Relaxed structures: Ag2GeSeTe2

In Ag2GeSeTe2, one Ge atom in 6 was replaced by B or Pb. All runs used one cell of 36 atoms, in which the atoms and the lattice relaxed.

Ag2GeSeTe2 (Cm), relaxed in r2SCAN+rVV10:
{"group": "Cm", "cell": {"a": 7.48, "b": 13.162, "c": 7.028, "beta": 90.03}, "sites": [["Ag", "4b", 0.1643, 0.1517, 0.4998], ["Ag", "4b", 0.3359, 0.3486, 0.9999], ["Ge", "2a", 0.149, 0.5, 0.4905], ["Ge", "2a", 0.3507, 0, 0.9904], ["Se", "2a", 0.1496, 0.5, 0.851], ["Se", "2a", 0.3499, 0, 0.3509], ["Te", "4b", 0.189, 0.1616, 0.8893], ["Te", "4b", 0.3111, 0.3385, 0.3893]]}

Ag2GeSeTe2 (Cm), relaxed in r2SCAN0:
{"group": "Cm", "cell": {"a": 7.555, "b": 13.274, "c": 6.982, "beta": 90.02}, "sites": [["Ag", "4b", 0.1615, 0.151, 0.9983], ["Ag", "4b", 0.3386, 0.3491, 0.4983], ["Ge", "2a", 0.1489, 0.5, 0.989], ["Ge", "2a", 0.3511, 0, 0.4891], ["Se", "2a", 0.1446, 0.5, 0.3486], ["Se", "2a", 0.3552, 0, 0.8487], ["Te", "4b", 0.1927, 0.1597, 0.3928], ["Te", "4b", 0.3073, 0.3403, 0.8928]]}

Ag2GeSeTe2 (Cm), relaxed in HSE06:
{"group": "Cm", "cell": {"a": 7.584, "b": 13.319, "c": 7.034, "beta": 90.01}, "sites": [["Ag", "4b", 0.1645, 0.1524, 0.4985], ["Ag", "4b", 0.3356, 0.3477, 0.9984], ["Ge", "2a", 0.1499, 0.5, 0.4896], ["Ge", "2a", 0.3501, 0, 0.9897], ["Se", "2a", 0.1451, 0.5, 0.8496], ["Se", "2a", 0.3548, 0, 0.3498], ["Te", "4b", 0.1895, 0.1596, 0.8918], ["Te", "4b", 0.3105, 0.3404, 0.3917]]}

B substituting for Ge in Ag2GeSeTe2 (Cm), 1 in 6, relaxed in r2SCAN:
36
Lattice="0 7.504 7.0372 -6.5406 -3.7024 6.9847 6.5406 -3.7024 6.9847" pbc="T T T"
Te -2.106 -1.34 4.337
Te 2.106 -1.34 4.337
Se 0 2.622 4.518
Ag -1.803 -1.224 7.074
Ag 1.803 -1.224 7.074
Ge 0 2.665 7.062
Te -4.413 -2.23 7.716
Te 4.413 -2.23 7.716
Te -2.115 1.442 7.794
Te 2.115 1.442 7.794
Se 0 4.899 8.07
Se 0 -2.683 8.357
Ag -4.433 -2.402 10.461
Ag 4.433 -2.402 10.461
Ag -1.905 1.183 10.54
Ag 1.905 1.183 10.54
B 0 -2.653 10.608
Ge 0 4.928 10.611
Te -1.862 -1.51 11.168
Te 1.862 -1.51 11.168
Te -4.396 2.366 11.266
Te 4.396 2.366 11.266
Se 0 -4.583 11.4
Se 0 2.711 11.621
Ge 0 -4.707 13.938
Ag -2.001 -1.167 13.862
Ag 2.001 -1.167 13.862
Ag -4.548 2.624 13.997
Ag 4.548 2.624 13.997
Ge 0 2.689 14.198
Te -2.135 1.42 14.805
Te 2.135 1.42 14.805
Se 0 -2.52 15.012
Ge 0 -2.537 17.544
Ag -1.979 1.355 17.557
Ag 1.979 1.355 17.557

B substituting for Ge in Ag2GeSeTe2 (Cm), 1 in 6, relaxed in PBEsol:
36
Lattice="0 7.4125 7.0148 -6.4387 -3.6372 6.9411 6.4387 -3.6372 6.9411" pbc="T T T"
Te -2.089 -1.27 4.344
Te 2.089 -1.27 4.344
Se 0 2.558 4.477
Ag -1.816 -1.222 7.044
Ag 1.816 -1.222 7.044
Ge 0 2.639 7.017
Te -4.332 -2.23 7.695
Te 4.332 -2.23 7.695
Te -2.098 1.395 7.787
Te 2.098 1.395 7.787
Se 0 4.884 8.018
Se 0 -2.586 8.312
Ag -4.355 -2.315 10.402
Ag 4.355 -2.315 10.402
B 0 -2.593 10.502
Ag -1.916 1.228 10.501
Ag 1.916 1.228 10.501
Ge 0 4.883 10.552
Te -1.839 -1.436 11.113
Te 1.839 -1.436 11.113
Te -4.308 2.41 11.234
Te 4.308 2.41 11.234
Se 0 -4.515 11.277
Se 0 2.652 11.547
Ge 0 -4.612 13.826
Ag -1.993 -1.179 13.784
Ag 1.993 -1.179 13.784
Ag -4.452 2.578 13.933
Ag 4.452 2.578 13.933
Ge 0 2.674 14.117
Te -2.119 1.371 14.737
Te 2.119 1.371 14.737
Se 0 -2.426 14.906
Ge 0 -2.456 17.437
Ag -1.98 1.414 17.449
Ag 1.98 1.414 17.449

B substituting for Ge in Ag2GeSeTe2 (Cm), 1 in 6, relaxed in r2SCAN+rVV10:
36
Lattice="0 7.4585 7.0086 -6.4912 -3.6704 6.9462 6.4912 -3.6704 6.9462" pbc="T T T"
Te -2.102 -1.323 4.309
Te 2.102 -1.323 4.309
Se 0 2.588 4.492
Ag -1.741 -1.193 7.019
Ag 1.741 -1.193 7.019
Ge 0 2.651 7.024
Te -4.354 -2.191 7.665
Te 4.354 -2.191 7.665
Te -2.112 1.44 7.759
Te 2.112 1.44 7.759
Se 0 4.878 8.033
Se 0 -2.661 8.325
Ag -4.407 -2.372 10.391
Ag 4.407 -2.372 10.391
Ag -1.863 1.174 10.484
Ag 1.863 1.174 10.484
B 0 -2.626 10.558
Ge 0 4.906 10.558
Te -1.861 -1.497 11.117
Te 1.861 -1.497 11.117
Te -4.344 2.343 11.217
Te 4.344 2.343 11.217
Se 0 -4.553 11.342
Se 0 2.7 11.575
Ag -1.972 -1.133 13.792
Ag 1.972 -1.133 13.792
Ge 0 -4.664 13.863
Ag -4.531 2.638 13.928
Ag 4.531 2.638 13.928
Ge 0 2.675 14.137
Te -2.137 1.426 14.744
Te 2.137 1.426 14.744
Se 0 -2.484 14.94
Ge 0 -2.509 17.454
Ag -1.951 1.341 17.48
Ag 1.951 1.341 17.48

B substituting for Ge in Ag2GeSeTe2 (Cm), 1 in 6, relaxed in HSE06:
36
Lattice="0 7.5607 6.9893 -6.5671 -3.7391 6.9465 6.5671 -3.7391 6.9465" pbc="T T T"
Te -2.119 -1.374 4.3
Te 2.119 -1.374 4.3
Se 0 2.671 4.507
Ge 0 2.679 7.027
Ag -1.853 -1.232 7.052
Ag 1.853 -1.232 7.052
Te -4.461 -2.246 7.673
Te 4.461 -2.246 7.673
Te -2.12 1.463 7.726
Te 2.12 1.463 7.726
Se 0 4.912 8.03
Se 0 -2.715 8.293
Ag -4.448 -2.449 10.426
Ag 4.448 -2.449 10.426
B 0 -2.706 10.507
Ag -1.912 1.168 10.477
Ag 1.912 1.168 10.477
Ge 0 4.974 10.555
Te -1.842 -1.55 11.083
Te 1.842 -1.55 11.083
Te -4.42 2.36 11.187
Te 4.42 2.36 11.187
Se 0 -4.617 11.34
Se 0 2.757 11.564
Ag -2.002 -1.165 13.779
Ag 2.002 -1.165 13.779
Ge 0 -4.742 13.861
Ag -4.568 2.643 13.93
Ag 4.568 2.643 13.93
Ge 0 2.704 14.11
Te -2.128 1.44 14.699
Te 2.128 1.44 14.699
Se 0 -2.563 14.935
Ge 0 -2.564 17.45
Ag -1.963 1.323 17.46
Ag 1.963 1.323 17.46

Pb substituting for Ge in Ag2GeSeTe2 (Cm), 1 in 6, relaxed in r2SCAN:
36
Lattice="0 7.4518 7.109 -6.6198 -3.8411 7.2305 6.6198 -3.8411 7.2305" pbc="T T T"
Te -2.221 -1.507 4.235
Te 2.221 -1.507 4.235
Se 0 2.575 4.695
Ag -2.222 -1.351 6.988
Ag 2.222 -1.351 6.988
Ge 0 2.525 7.246
Se 0 -2.603 7.737
Te -2.148 1.28 7.941
Te 2.148 1.28 7.941
Te -4.466 -2.494 8.181
Te 4.466 -2.494 8.181
Se 0 4.765 8.216
Pb 0 -2.772 10.681
Ag -2.109 1.142 10.676
Ag 2.109 1.142 10.676
Ge 0 4.778 10.78
Ag -4.526 -2.621 10.951
Ag 4.526 -2.621 10.951
Te -4.519 2.259 11.611
Te 4.519 2.259 11.611
Se 0 2.486 11.686
Te -2.244 -1.35 11.798
Te 2.244 -1.35 11.798
Se 0 -5.114 12.238
Ge 0 2.563 14.208
Ag -4.594 2.335 14.368
Ag 4.594 2.335 14.368
Ag -1.951 -1.355 14.538
Ag 1.951 -1.355 14.538
Ge 0 -5.185 14.657
Te -2.076 1.351 15.187
Te 2.076 1.351 15.187
Se 0 -2.886 15.607
Ag -1.792 1.015 17.911
Ag 1.792 1.015 17.911
Ge 0 -2.867 18.139

Pb substituting for Ge in Ag2GeSeTe2 (Cm), 1 in 6, relaxed in PBEsol:
36
Lattice="0 7.3419 7.0571 -6.5372 -3.784 7.1772 6.5372 -3.784 7.1772" pbc="T T T"
Te -2.223 -1.418 4.226
Te 2.223 -1.418 4.226
Se 0 2.504 4.62
Ag -2.196 -1.354 6.938
Ag 2.196 -1.354 6.938
Ge 0 2.476 7.178
Se 0 -2.54 7.658
Te -2.145 1.219 7.908
Te 2.145 1.219 7.908
Te -4.384 -2.492 8.12
Te 4.384 -2.492 8.12
Se 0 4.733 8.145
Pb 0 -2.742 10.572
Ag -2.073 1.166 10.607
Ag 2.073 1.166 10.607
Ge 0 4.742 10.702
Ag -4.459 -2.53 10.844
Ag 4.459 -2.53 10.844
Te -4.435 2.242 11.553
Te 4.435 2.242 11.553
Se 0 2.435 11.589
Te -2.217 -1.299 11.716
Te 2.217 -1.299 11.716
Se 0 -5.076 12.111
Ge 0 2.492 14.113
Ag -4.527 2.263 14.27
Ag 4.527 2.263 14.27
Ag -1.962 -1.365 14.422
Ag 1.962 -1.365 14.422
Ge 0 -5.115 14.533
Te -2.078 1.286 15.114
Te 2.078 1.286 15.114
Se 0 -2.797 15.44
Ag -1.824 1.013 17.808
Ag 1.824 1.013 17.808
Ge 0 -2.816 17.976

Pb substituting for Ge in Ag2GeSeTe2 (Cm), 1 in 6, relaxed in r2SCAN+rVV10:
36
Lattice="0 7.311 7.032 -6.555 -3.835 7.2218 6.555 -3.835 7.2218" pbc="T T T"
Te -2.288 -1.606 4.182
Te 2.288 -1.606 4.182
Se 0 2.477 4.675
Ag -2.27 -1.35 6.909
Ag 2.27 -1.35 6.909
Ge 0 2.434 7.201
Se 0 -2.512 7.618
Te -2.186 1.254 7.867
Te 2.186 1.254 7.867
Te -4.388 -2.523 8.248
Te 4.388 -2.523 8.248
Se 0 4.662 8.16
Pb 0 -2.851 10.529
Ag -2.108 1.054 10.571
Ag 2.108 1.054 10.571
Ge 0 4.65 10.713
Ag -4.452 -2.728 11.016
Ag 4.452 -2.728 11.016
Te -4.464 2.186 11.564
Te 4.464 2.186 11.564
Se 0 2.352 11.59
Te -2.18 -1.396 11.744
Te 2.18 -1.396 11.744
Se 0 -5.014 12.336
Ge 0 2.496 14.083
Ag -4.565 2.213 14.297
Ag 4.565 2.213 14.297
Ag -1.814 -1.386 14.459
Ag 1.814 -1.386 14.459
Ge 0 -5.267 14.711
Te -2.044 1.287 15.127
Te 2.044 1.287 15.127
Se 0 -2.965 15.61
Ag -1.544 0.874 17.79
Ag 1.544 0.874 17.79
Ge 0 -2.956 18.117

Pb substituting for Ge in Ag2GeSeTe2 (Cm), 1 in 6, relaxed in r2SCAN0:
36
Lattice="0 7.5571 7.0299 -6.6741 -3.805 7.0552 6.6741 -3.805 7.0552" pbc="T T T"
Te -2.141 -1.495 4.206
Te 2.141 -1.495 4.206
Se 0 2.691 4.616
Ag -2.12 -1.26 6.963
Ag 2.12 -1.26 6.963
Ge 0 2.618 7.132
Te -2.12 1.404 7.794
Te 2.12 1.404 7.794
Se 0 -2.652 7.854
Te -4.548 -2.391 7.86
Te 4.548 -2.391 7.86
Se 0 4.835 8.101
Ag -2.075 1.246 10.549
Ag 2.075 1.246 10.549
Ag -4.703 -2.602 10.614
Pb 0 -2.587 10.629
Ag 4.703 -2.602 10.614
Ge 0 4.87 10.618
Te -4.572 2.316 11.34
Te 4.572 2.316 11.34
Te -2.327 -1.354 11.451
Te 2.327 -1.354 11.451
Se 0 2.636 11.573
Se 0 -5.045 11.774
Ag -4.654 2.494 14.104
Ag 4.654 2.494 14.104
Ge 0 2.651 14.075
Ge 0 -5.02 14.226
Ag -2.016 -1.247 14.21
Ag 2.016 -1.247 14.21
Te -2.103 1.468 14.853
Te 2.103 1.468 14.853
Se 0 -2.768 15.197
Ag -1.98 1.167 17.604
Ag 1.98 1.167 17.604
Ge 0 -2.711 17.708

Pb substituting for Ge in Ag2GeSeTe2 (Cm), 1 in 6, relaxed in HSE06:
36
Lattice="0 7.5886 7.0848 -6.6972 -3.8174 7.1071 6.6972 -3.8174 7.1071" pbc="T T T"
Te -2.151 -1.469 4.239
Te 2.151 -1.469 4.239
Se 0 2.695 4.644
Ag -2.133 -1.285 7.008
Ag 2.133 -1.285 7.008
Ge 0 2.622 7.184
Se 0 -2.665 7.901
Te -4.559 -2.417 7.923
Te 4.559 -2.417 7.923
Te -2.131 1.386 7.857
Te 2.131 1.386 7.857
Se 0 4.862 8.156
Ag -2.092 1.27 10.622
Ag 2.092 1.27 10.622
Ag -4.692 -2.575 10.69
Pb 0 -2.594 10.706
Ag 4.692 -2.575 10.69
Ge 0 4.904 10.695
Te -4.583 2.344 11.435
Te 4.583 2.344 11.435
Te -2.332 -1.328 11.549
Te 2.332 -1.328 11.549
Se 0 2.648 11.65
Se 0 -5.072 11.856
Ag -4.652 2.493 14.21
Ag 4.652 2.493 14.21
Ge 0 2.652 14.177
Ge 0 -5.043 14.33
Ag -2.041 -1.265 14.315
Ag 2.041 -1.265 14.315
Te -2.114 1.454 14.976
Te 2.114 1.454 14.976
Se 0 -2.769 15.304
Ag -2.008 1.192 17.744
Ag 2.008 1.192 17.744
Ge 0 -2.71 17.839
